CoNiSi2Bi2 (R3m)

CoNiSi2Bi2 was derived from CoNiSi2As2 (R3m; itself made from NiSi2 by substitution) by replacing As by Bi.

Structure relaxed by PBE in the program VASP. Relaxed separately: the machine-learned potential MACE-MPA-0.

Computing times, on virtual CPUs of a shared server
Method | k-points | One run
PBE (VASP) | 11×11×11 | 2.9 min on 2 CPUs
r2SCAN (VASP) | 11×11×11 | 8.5 min on 4 CPUs
MACE-MPA-0 | n/a | under 1 s on 1 CPU
One run is the wall time to compute the 6-atom cell from scratch, at fixed geometry with those k-points, plus any analysis of its bands, orbitals and charges, which differs between methods.

A machine-learned potential finds that this structure, once disturbed, distorts and gains at least 123 meV per atom. The density of states is a broadened average over interpolated bands, and can be 20% or more from the value at the Fermi level itself. The properties listed below are for a state with no moment on Co or Ni.

The crystal is trigonal (R3m). Its primitive cell in POSCAR format:
CoNiSi2Bi2
1.0
3.8731 2.2361 0
-3.8731 2.2361 0
1.291 -2.2361 6.5648
Si Co Ni Bi
2 1 1 2
Direct
0.3716 0.7432 0.1149
0.8759 0.7519 0.6278
0.9967 0.9934 0.9901
0.4956 0.9912 0.4868
0.13 0.2599 0.3899
0.6302 0.2603 0.8905

Property | PBE | MACE-MPA-0
Formation energy (eV/atom) | 0.176 | 0.148
Volume per atom (Å³) | 18.95 | 18.59
Density of states at E_F (states/eV per atom) | 0.53 | n/a

It has no band gap in PBE.

At 0 K, MACE-MPA-0 finds it unstable against strain. In PBE it is unstable against its elements.